Computed properties of Fe3ZnN (Pm-3m)

This crystal was derived from Ni3ZnC (Pm-3m) by replacing C by N, then replacing Ni by Fe.

Method
Structure relaxed by PBE in the program VASP. Also run on that structure: r2SCAN (VASP). Relaxed separately: the machine-learned potential MACE-MPA-0.

Computing times, on virtual CPUs of a shared server
Method | k-points | One run
PBE (VASP) | 11×11×11 | 2.2 min on 1 CPU
r2SCAN (VASP) | 11×11×11 | 6.3 min on 2 CPUs
MACE-MPA-0 | n/a | under 1 s on 1 CPU
One run is the wall time to compute the 5-atom cell from scratch, at fixed geometry with those k-points, plus any analysis of its bands, orbitals and charges, which differs between methods.

The density of states is a broadened average over interpolated bands, and can be 20% or more from the value at the Fermi level itself. Bulk Fe3ZnN was computed with parallel spins. At its relaxed geometry under PBE, the lower of two antiparallel starts ends about 30 meV per magnetic atom higher, and no other order was tried.

Structure
data_Fe3ZnN
_symmetry_space_group_name_H-M 'Pm-3m'
_symmetry_Int_Tables_number 221
_cell_length_a 3.767
_cell_length_b 3.767
_cell_length_c 3.767
_cell_angle_alpha 90
_cell_angle_beta 90
_cell_angle_gamma 90
loop_
_atom_site_label
_atom_site_fract_x
_atom_site_fract_y
_atom_site_fract_z
N1 0.5 0.5 0.5
Fe1 0 0.5 0.5
Zn1 0 0 0

Properties
Property | PBE | MACE-MPA-0 | r2SCAN
Formation energy (eV/atom) | −0.120 | −0.146 | n/a
Spin moment per atom (μB) | 0.92 | n/a | 1.41
Volume per atom (Å³) | 10.69 | 10.73 | n/a
Bulk modulus (GPa) | n/a | 165 | n/a
Density of states at E_F (states/eV per atom) | 0.94 | n/a | 0.67
Highest phonon at Γ (cm⁻¹) | 552 | 474 | n/a

It has no band gap in PBE, and the states at the Fermi level are mainly Fe d. In GPAW, PBE converged to another spin state.

Experiment
The measured saturation moment per atom is 0.9576 μB at 5 K (Wang et al., 2020; it includes the orbital moment), while PBE gives 0.92 μB.

Stability
At 0 K, PBE finds no imaginary vibration at the zone centre.